Relaxed structures: Co2GeSi

Films of Co2GeSi with (100) faces were cut to different thicknesses. Each has the bulk's composition, and bare surfaces. The in-plane lattice was held at the bulk's, and all atoms relaxed.

The (100) surface of Co2GeSi (P21), 18.1 Å film, relaxed in PBE (GPAW):
32
Lattice="4.5374 0 0 0 4.5507 0 0 0 29.7914" pbc="T T F"
Ge 1.497 4.066 6.46
Co 0.666 1.794 6.71
Si 2.975 1.868 7.295
Co 3.843 4.05 7.466
Co 1.63 0.5 8.731
Si 0.753 2.733 8.794
Ge 3.837 0.499 9.606
Co 2.911 2.812 9.701
Co 0.636 1.89 11.021
Ge 1.563 4.208 11.087
Si 2.999 1.968 11.914
Co 3.903 4.117 12.01
Co 1.632 0.632 13.244
Si 0.725 2.776 13.335
Ge 3.828 0.542 14.168
Co 2.901 2.863 14.236
Co 0.632 1.933 15.555
Ge 1.559 4.255 15.623
Si 2.994 2.02 16.456
Co 3.9 4.164 16.548
Co 1.634 0.679 17.781
Si 0.73 2.828 17.878
Ge 3.832 0.588 18.704
Co 2.905 2.907 18.77
Co 0.642 1.984 20.09
Ge 1.568 4.297 20.185
Si 3.022 2.064 20.998
Co 3.899 4.296 21.06
Co 1.575 0.746 22.326
Si 0.706 2.929 22.496
Co 2.935 3.002 23.081
Ge 3.766 0.73 23.332
